Relaxed structures from a DFT study of Ni on Al's site in AlP (F-43m)

They can include metastable forms and reference structures, such as a clean host or a free molecule. Learned potentials proposed many of the starting structures, and made any amorphous part.

A periodic cell (Al26NiP27, charge -1, net moment 2 μB), relaxed in DD-RSH-CAM:
54
Lattice="-8.2175 0 8.2175 0 8.2175 8.2175 -8.2175 8.2175 0" pbc="T T T"
P -4.106 4.11 4.109
P -6.844 6.841 4.11
P -9.588 9.587 4.109
Al -5.484 5.468 5.489
Al -8.213 8.212 5.474
Al -10.95 10.954 5.487
P -9.589 6.843 6.843
P -4.105 6.841 6.847
P -12.327 9.583 6.848
P -6.846 9.594 6.846
P -9.583 12.34 6.848
P -6.851 4.093 6.854
Ni -8.231 0.09 8.205
Al -8.217 5.466 8.22
Al -10.958 8.211 8.222
Al -5.472 8.213 8.214
Al -13.699 10.937 8.245
Al -8.218 10.964 8.219
Al -10.932 13.716 8.246
P -9.582 4.091 9.585
P -12.326 6.844 9.592
P -6.842 6.844 9.591
P -15.025 9.594 9.625
P -9.589 9.592 9.592
P -4.107 9.584 9.591
P -12.322 12.332 9.576
P -6.848 12.337 9.587
P -9.568 15.076 9.575
Al -10.946 5.47 10.949
Al -8.241 13.716 10.938
Al -10.931 16.406 10.936
Al -13.695 8.225 10.959
Al -8.22 8.21 10.963
Al -16.405 10.935 10.953
Al -10.963 10.963 10.965
Al -5.482 10.954 10.952
Al -13.686 13.685 10.969
P -9.59 6.843 12.331
P -12.327 9.58 12.324
P -6.845 9.585 12.327
P -15.078 12.33 12.333
P -9.574 12.334 12.32
P -12.325 15.086 12.327
Al -10.962 8.225 13.692
Al -8.24 10.944 13.695
Al -13.687 10.961 13.689
Al -16.404 13.72 13.719
Al -10.965 13.685 13.686
Al -13.718 16.405 13.72
P -9.643 9.62 15.009
P -12.333 12.334 15.077
P -15.076 15.076 15.087
Al -10.958 10.944 16.412
Al -13.714 13.716 16.413

A periodic cell (Al26NiP27, charge -2, net moment 1 μB), relaxed in DD-RSH-CAM:
54
Lattice="-8.2175 0 8.2175 0 8.2175 8.2175 -8.2175 8.2175 0" pbc="T T T"
P -4.102 4.112 4.103
P -6.85 6.846 4.099
P -9.587 9.591 4.094
Al -5.479 5.482 5.48
Al -8.214 8.218 5.463
Al -10.947 10.95 5.482
P -6.844 4.104 6.844
P -9.586 6.84 6.836
P -4.098 6.845 6.849
P -12.333 9.588 6.845
P -6.836 9.592 6.838
P -9.581 12.334 6.846
Ni -8.207 0.066 8.212
Al -8.214 5.464 8.217
Al -10.961 8.213 8.213
Al -5.46 8.216 8.216
Al -8.214 10.96 8.214
Al -13.724 10.927 8.26
Al -10.918 13.723 8.259
P -9.584 4.099 9.587
P -12.331 6.85 9.579
P -6.835 6.842 9.59
P -15.068 9.571 9.578
P -9.59 9.592 9.592
P -4.093 9.589 9.588
P -12.32 12.323 9.566
P -6.847 12.334 9.581
P -9.551 15.084 9.552
Al -10.946 5.486 10.945
Al -13.724 8.25 10.926
Al -16.383 10.925 10.923
Al -5.481 10.952 10.947
Al -8.258 13.724 10.919
Al -10.915 16.382 10.917
Al -8.212 8.213 10.965
Al -10.968 10.962 10.975
Al -13.677 13.673 10.967
P -9.58 6.846 12.331
P -12.319 9.559 12.324
P -6.842 9.587 12.333
P -15.077 12.324 12.325
P -9.562 12.324 12.325
P -12.322 15.083 12.324
Al -10.92 8.25 13.726
Al -8.258 10.923 13.727
Al -13.671 10.96 13.675
Al -16.386 13.722 13.726
Al -10.964 13.671 13.68
Al -13.728 16.383 13.73
P -9.572 9.567 15.074
P -12.322 12.323 15.081
P -15.091 15.079 15.092
Al -10.919 10.923 16.386
Al -13.724 13.723 16.388

A periodic cell (Al26NiP27, charge +3), relaxed in DD-RSH-CAM:
54
Lattice="-8.2175 0 8.2175 0 8.2175 8.2175 -8.2175 8.2175 0" pbc="T T T"
Al -2.696 2.719 0.033
Al -0.069 2.74 2.736
Al -5.468 2.786 2.726
Al -5.497 8.208 2.733
Al -2.78 0.075 2.793
Al -8.165 5.474 2.782
P -4.106 4.129 4.105
P -6.849 6.861 4.145
P -9.597 9.599 4.154
Al -5.443 0.076 5.423
Al -0.054 5.486 5.437
Al -8.154 2.733 5.487
Al -2.751 2.784 5.489
Al -10.928 5.478 5.503
Al -5.462 5.497 5.481
Al -8.219 8.233 5.505
Al -5.48 10.945 5.49
P -6.846 4.126 6.848
P -9.585 6.852 6.861
P -4.11 6.862 6.855
P -12.319 9.595 6.851
P -6.852 9.598 6.863
P -9.585 12.346 6.858
Al -5.513 2.73 8.171
Al -13.68 5.496 8.23
Al -8.219 5.492 8.219
Al -2.755 5.494 8.194
Al -10.949 8.232 8.214
Al -5.483 8.234 8.22
Al -8.218 10.977 8.218
Ni -8.217 16.276 8.227
P -9.593 4.121 9.583
P -12.328 6.865 9.577
P -6.848 6.852 9.569
P -15.148 9.537 9.562
P -9.583 9.596 9.572
P -4.116 9.596 9.583
P -12.347 12.297 9.604
P -6.848 12.346 9.572
P -9.644 15.041 9.71
Al -10.972 5.501 10.948
Al -5.51 5.486 10.935
Al -8.214 8.231 10.928
Al -10.947 10.946 10.948
P -9.589 6.864 12.289
P -12.322 9.586 12.328
P -6.84 9.598 12.279
P -15.053 12.295 12.315
P -9.595 12.291 12.346
P -12.326 15.009 12.33
Al -10.93 8.209 13.711
P -15.019 15.061 14.958
P -9.479 9.514 15.106
P -12.303 12.292 15.058

A periodic cell (Al26NiP27, charge -3), relaxed in DD-RSH-CAM with forces of up to 0.11 eV/Å left:
54
Lattice="-8.2175 0 8.2175 0 8.2175 8.2175 -8.2175 8.2175 0" pbc="T T T"
Ni -8.216 8.214 0.002
P -4.105 4.117 4.106
P -6.853 6.851 4.084
P -9.591 9.6 4.083
Al -5.486 5.494 5.484
Al -8.218 8.221 5.452
Al -10.946 10.955 5.491
P -6.842 4.091 6.841
P -9.582 6.847 6.849
P -4.084 6.849 6.85
P -12.351 9.596 6.847
P -6.845 9.595 6.846
P -9.587 12.362 6.847
Al -8.219 5.442 8.222
Al -10.979 8.217 8.217
Al -5.45 8.22 8.218
Al -8.218 10.985 8.217
Al -13.757 10.901 8.296
Al -10.902 13.752 8.297
P -15.159 9.491 9.491
P -9.515 15.155 9.513
P -9.596 4.085 9.596
P -12.354 6.854 9.583
P -6.848 6.851 9.583
P -9.589 9.595 9.59
P -4.085 9.6 9.593
P -12.331 12.325 9.574
P -6.849 12.362 9.585
Al -10.947 5.5 10.946
Al -13.761 8.293 10.896
Al -16.354 10.898 10.895
Al -5.492 10.957 10.947
Al -8.297 13.755 10.9
Al -10.912 16.363 10.913
Al -8.218 8.216 10.982
Al -10.974 10.968 10.983
Al -13.689 13.672 10.964
P -12.324 9.561 12.327
P -6.846 9.595 12.349
P -15.079 12.326 12.321
P -9.567 12.326 12.335
P -12.326 15.064 12.326
P -9.585 6.852 12.355
Al -13.672 10.966 13.676
Al -10.963 13.669 13.69
Al -13.74 16.363 13.74
Al -10.892 8.294 13.763
Al -8.296 10.895 13.761
Al -16.355 13.754 13.751
P -12.32 12.324 15.085
P -15.139 15.156 15.138
P -9.484 9.484 15.167
Al -10.892 10.894 16.355
Al -13.752 13.754 16.356

A periodic cell (Al26NiP27, charge +1), relaxed in DD-RSH-CAM:
54
Lattice="-8.2175 0 8.2175 0 8.2175 8.2175 -8.2175 8.2175 0" pbc="T T T"
Al -5.474 5.496 0.022
Al -2.742 0.059 2.718
Al -2.722 5.424 2.736
Al -8.185 10.924 2.75
Al -5.428 8.173 2.776
P -4.117 4.075 4.101
P -6.854 6.821 4.108
P -9.58 9.575 4.119
Al -2.803 8.178 5.43
Al -5.498 0.058 5.481
Al -5.511 5.422 5.468
Al -10.954 5.492 5.476
Al -0.012 5.509 5.502
Al -8.208 8.198 5.477
Al -10.958 10.951 5.478
Al -5.485 10.952 5.487
P -6.884 4.049 6.836
P -9.577 6.837 6.849
P -4.16 6.822 6.816
P -6.862 9.586 6.846
P -9.598 12.326 6.844
P -12.314 9.571 6.859
Ni -8.226 0.178 8.208
Al -8.228 5.44 8.209
Al -2.76 5.499 8.176
Al -10.944 8.194 8.223
Al -5.506 8.196 8.201
Al -13.712 10.923 8.211
Al -2.741 10.928 8.197
Al -8.223 10.96 8.211
P -9.585 15.106 9.523
P -9.569 4.048 9.583
P -12.294 6.819 9.604
P -6.877 6.833 9.567
P -15.013 9.486 9.641
P -9.588 9.586 9.574
P -4.136 9.58 9.556
P -12.351 12.328 9.578
P -6.854 12.329 9.578
Al -5.497 5.495 10.944
Al -8.239 8.199 10.942
Al -10.968 10.952 10.93
Al -5.496 10.95 10.944
Al -8.226 13.724 10.919
P -9.597 6.825 12.311
P -12.335 9.601 12.318
P -6.879 9.582 12.304
P -15.057 12.341 12.341
P -9.617 12.342 12.29
P -12.335 15.069 12.32
Al -8.28 10.929 13.673
P -9.662 9.5 14.994
P -12.325 12.329 15.056
P -15.085 15.106 15.118

A periodic cell (Al26NiP27, net moment 3 μB), relaxed in DD-RSH-CAM:
54
Lattice="-8.2175 0 8.2175 0 8.2175 8.2175 -8.2175 8.2175 0" pbc="T T T"
Al -5.477 5.476 0.014
Al -2.71 0.029 2.714
Al -8.205 5.476 2.743
Al -2.734 5.463 2.738
P -4.108 4.094 4.109
P -6.836 6.843 4.112
P -9.574 9.591 4.107
Al -5.505 0.029 5.506
Al -10.95 5.489 5.485
Al -5.479 5.461 5.483
Al -0.007 5.478 5.479
Al -8.21 8.209 5.474
Al -10.955 10.947 5.481
P -4.109 6.844 6.839
P -6.844 9.584 6.845
P -9.584 12.315 6.848
P -6.851 4.097 6.853
P -9.58 6.855 6.854
P -12.329 9.589 6.862
Ni -8.229 0.119 8.207
Al -8.217 5.469 8.219
Al -2.736 5.477 8.207
Al -10.96 8.208 8.226
Al -5.473 8.21 8.211
Al -8.216 10.943 8.219
Al -13.701 10.955 8.248
P -9.582 4.096 9.585
P -12.324 6.844 9.599
P -6.852 6.855 9.582
P -15.025 9.587 9.629
P -9.589 9.583 9.591
P -4.104 9.59 9.575
P -12.323 12.339 9.592
P -6.848 12.315 9.589
P -9.567 15.027 9.574
Al -5.482 5.49 10.953
Al -13.687 8.225 10.968
Al -8.223 8.209 10.962
Al -5.478 10.945 10.957
Al -16.403 10.955 10.952
Al -10.957 10.957 10.96
P -9.596 6.844 12.326
P -12.327 9.592 12.325
P -6.86 9.591 12.329
P -15.06 12.338 12.33
P -9.591 12.341 12.322
P -12.325 15.08 12.327
Al -10.968 8.225 13.684
Al -13.692 10.957 13.695
Al -8.245 10.962 13.698
P -9.642 9.609 15.008
P -12.33 12.342 15.062
P -15.079 15.028 15.086
Al -10.954 10.96 16.408

A periodic cell (Al26NiP27, charge -1, net moment 2 μB), relaxed in HSE06:
54
Lattice="-8.2175 0 8.2175 0 8.2175 8.2175 -8.2175 8.2175 0" pbc="T T T"
Al -2.73 5.467 2.738
P -4.099 4.096 4.115
P -6.841 6.841 4.11
P -9.586 9.584 4.107
Al -5.477 5.466 5.485
Al -8.213 8.21 5.474
Al -10.942 10.949 5.491
P -6.849 4.091 6.849
P -9.586 6.843 6.848
P -4.103 6.843 6.846
P -12.328 9.585 6.848
P -6.841 9.584 6.848
P -9.58 12.335 6.855
Ni -8.248 0.061 8.192
Al -8.215 5.463 8.218
Al -10.962 8.211 8.22
Al -5.465 8.212 8.22
Al -13.715 10.921 8.245
Al -8.212 10.957 8.222
Al -10.927 13.721 8.244
P -9.585 4.091 9.584
P -12.325 6.841 9.593
P -6.845 6.845 9.587
P -15.076 9.535 9.577
P -9.587 9.585 9.592
P -4.101 9.587 9.592
P -12.329 12.33 9.577
P -6.844 12.334 9.589
P -9.534 15.105 9.551
Al -13.705 8.229 10.947
Al -16.407 10.921 10.938
Al -8.237 13.718 10.936
Al -10.928 16.41 10.934
Al -8.214 8.212 10.966
Al -10.963 10.962 10.958
Al -5.478 10.952 10.956
Al -13.689 13.687 10.962
P -9.587 6.844 12.33
P -12.334 9.587 12.318
P -6.842 9.586 12.332
P -15.075 12.331 12.323
P -9.584 12.336 12.319
P -12.328 15.075 12.324
Al -10.959 8.232 13.692
Al -8.246 10.938 13.699
Al -13.693 10.962 13.689
Al -16.408 13.721 13.725
Al -10.963 13.692 13.689
Al -13.718 16.41 13.724
P -9.616 9.584 15.033
P -12.333 12.337 15.068
P -15.103 15.108 15.118
Al -10.951 10.938 16.404
Al -13.718 13.72 16.414
